Relaxed structures: Ti3Ir2Pd

One point defect at a time was put into Ti3Ir2Pd: Ti-on-Pd antisite; Ir vacancy; Pd-on-Ir antisite. The perfect cell has 24 atoms. Its lattice was held, and the atoms relaxed.

Ti3Ir2Pd (P4/mmm), relaxed in SOGGA11 (VASP):
{"group": "P4/mmm", "cell": {"a": 2.925, "c": 10.899}, "sites": [["Ir", "2h", 0.5, 0.5, 0.162], ["Pd", "1d", 0.5, 0.5, 0.5], ["Ti", "1a", 0, 0, 0], ["Ti", "2g", 0, 0, 0.3223]]}

A neutral Ti-on-Pd antisite in Ti3Ir2Pd (P4/mmm), 24-atom cell, relaxed in r2SCAN (our DFT code):
{"group": "I4/mmm", "cell": {"a": 5.799, "c": 21.533}, "sites": [["Ir", "4e", 0, 0, 0.1696], ["Ir", "4e", 0, 0, 0.3369], ["Ir", "8g", 0, 0.5, 0.1695], ["Pd", "2a", 0, 0, 0], ["Pd", "4c", 0, 0.5, 0], ["Ti", "2b", 0, 0, 0.5], ["Ti", "8f", 0.25, 0.25, 0.25], ["Ti", "16m", 0.2478, 0.2478, 0.0889]]}

A neutral Ti-on-Pd antisite in Ti3Ir2Pd (P4/mmm), 24-atom cell, relaxed in PBEsol (our DFT code):
{"group": "I4/mmm", "cell": {"a": 5.753, "c": 21.452}, "sites": [["Ir", "4e", 0, 0, 0.1694], ["Ir", "4e", 0, 0, 0.3355], ["Ir", "8g", 0, 0.5, 0.1693], ["Pd", "2a", 0, 0, 0], ["Pd", "4c", 0, 0.5, 0], ["Ti", "2b", 0, 0, 0.5], ["Ti", "8f", 0.25, 0.25, 0.25], ["Ti", "16m", 0.2478, 0.2478, 0.0885]]}

A neutral Ti-on-Pd antisite in Ti3Ir2Pd (P4/mmm), 24-atom cell, relaxed in SOGGA11 (VASP):
{"group": "I4/mmm", "cell": {"a": 5.849, "c": 21.799}, "sites": [["Ir", "4e", 0, 0, 0.1696], ["Ir", "4e", 0, 0, 0.3364], ["Ir", "8g", 0, 0.5, 0.1696], ["Pd", "2a", 0, 0, 0], ["Pd", "4c", 0, 0.5, 0], ["Ti", "2b", 0, 0, 0.5], ["Ti", "8f", 0.25, 0.25, 0.25], ["Ti", "16m", 0.2475, 0.2475, 0.0896]]}

A neutral Ir vacancy in Ti3Ir2Pd (P4/mmm), 24-atom cell, relaxed in r2SCAN (our DFT code):
{"group": "I4mm", "cell": {"a": 5.799, "c": 21.533}, "sites": [["Ir", "2a", 0, 0, 0.1715], ["Ir", "2a", 0, 0, 0.676], ["Ir", "2a", 0, 0, 0.8281], ["Ir", "4b", 0, 0.5, 0.1714], ["Ir", "4b", 0, 0.5, 0.3294], ["Pd", "2a", 0, 0, 0.4909], ["Pd", "2a", 0, 0, 0.9996], ["Pd", "4b", 0, 0.5, 0.0009], ["Ti", "8c", 0.2436, 0.2436, 0.2523], ["Ti", "8c", 0.2457, 0.2457, 0.5894], ["Ti", "8c", 0.249, 0.249, 0.4081]]}

A neutral Ir vacancy in Ti3Ir2Pd (P4/mmm), 24-atom cell, relaxed in PBEsol (our DFT code):
{"group": "I4mm", "cell": {"a": 5.753, "c": 21.452}, "sites": [["Ir", "2a", 0, 0, 0.1707], ["Ir", "2a", 0, 0, 0.6756], ["Ir", "2a", 0, 0, 0.8287], ["Ir", "4b", 0, 0.5, 0.1713], ["Ir", "4b", 0, 0.5, 0.3299], ["Pd", "2a", 0, 0, 0.493], ["Pd", "2a", 0, 0, 0.9989], ["Pd", "4b", 0, 0.5, 0.5], ["Ti", "8c", 0.2436, 0.2436, 0.2524], ["Ti", "8c", 0.2461, 0.2461, 0.5891], ["Ti", "8c", 0.2483, 0.2483, 0.4084]]}

A neutral Ir vacancy in Ti3Ir2Pd (P4/mmm), 24-atom cell, relaxed in SOGGA11 (VASP):
{"group": "I4mm", "cell": {"a": 5.849, "c": 21.799}, "sites": [["Ir", "2a", 0, 0, 0.1718], ["Ir", "2a", 0, 0, 0.6741], ["Ir", "2a", 0, 0, 0.8287], ["Ir", "4b", 0, 0.5, 0.1712], ["Ir", "4b", 0, 0.5, 0.3303], ["Pd", "2a", 0, 0, 0.4884], ["Pd", "2a", 0, 0, 0.9958], ["Pd", "4b", 0, 0.5, 0.0034], ["Ti", "8c", 0.2447, 0.2447, 0.2524], ["Ti", "8c", 0.2475, 0.2475, 0.5898], ["Ti", "8c", 0.2484, 0.2484, 0.4079]]}

A neutral Pd-on-Ir antisite in Ti3Ir2Pd (P4/mmm), 24-atom cell, relaxed in r2SCAN (our DFT code):
{"group": "I4mm", "cell": {"a": 5.799, "c": 21.533}, "sites": [["Ir", "2a", 0, 0, 0.165], ["Ir", "2a", 0, 0, 0.6736], ["Ir", "2a", 0, 0, 0.8259], ["Ir", "4b", 0, 0.5, 0.1686], ["Ir", "4b", 0, 0.5, 0.3297], ["Pd", "2a", 0, 0, 0.0048], ["Pd", "2a", 0, 0, 0.3377], ["Pd", "2a", 0, 0, 0.4931], ["Pd", "4b", 0, 0.5, 0.0017], ["Ti", "8c", 0.241, 0.241, 0.9123], ["Ti", "8c", 0.2435, 0.2435, 0.5883], ["Ti", "8c", 0.2442, 0.2442, 0.2493]]}

A neutral Pd-on-Ir antisite in Ti3Ir2Pd (P4/mmm), 24-atom cell, relaxed in PBEsol (our DFT code):
{"group": "I4mm", "cell": {"a": 5.753, "c": 21.452}, "sites": [["Ir", "2a", 0, 0, 0.1657], ["Ir", "2a", 0, 0, 0.6724], ["Ir", "2a", 0, 0, 0.8271], ["Ir", "4b", 0, 0.5, 0.1686], ["Ir", "4b", 0, 0.5, 0.3303], ["Pd", "2a", 0, 0, 0.0036], ["Pd", "2a", 0, 0, 0.3362], ["Pd", "2a", 0, 0, 0.4953], ["Pd", "4b", 0, 0.5, 0.001], ["Ti", "8c", 0.2424, 0.2424, 0.9126], ["Ti", "8c", 0.2449, 0.2449, 0.5881], ["Ti", "8c", 0.2454, 0.2454, 0.2493]]}

A neutral Pd-on-Ir antisite in Ti3Ir2Pd (P4/mmm), 24-atom cell, relaxed in SOGGA11 (VASP):
{"group": "I4mm", "cell": {"a": 5.849, "c": 21.799}, "sites": [["Ir", "2a", 0, 0, 0.1664], ["Ir", "2a", 0, 0, 0.671], ["Ir", "2a", 0, 0, 0.8277], ["Ir", "4b", 0, 0.5, 0.1686], ["Ir", "4b", 0, 0.5, 0.3309], ["Pd", "2a", 0, 0, 0.0002], ["Pd", "2a", 0, 0, 0.3353], ["Pd", "2a", 0, 0, 0.4932], ["Pd", "4b", 0, 0.5, 0.0035], ["Ti", "8c", 0.2437, 0.2437, 0.9122], ["Ti", "8c", 0.2465, 0.2465, 0.5885], ["Ti", "8c", 0.247, 0.247, 0.2493]]}
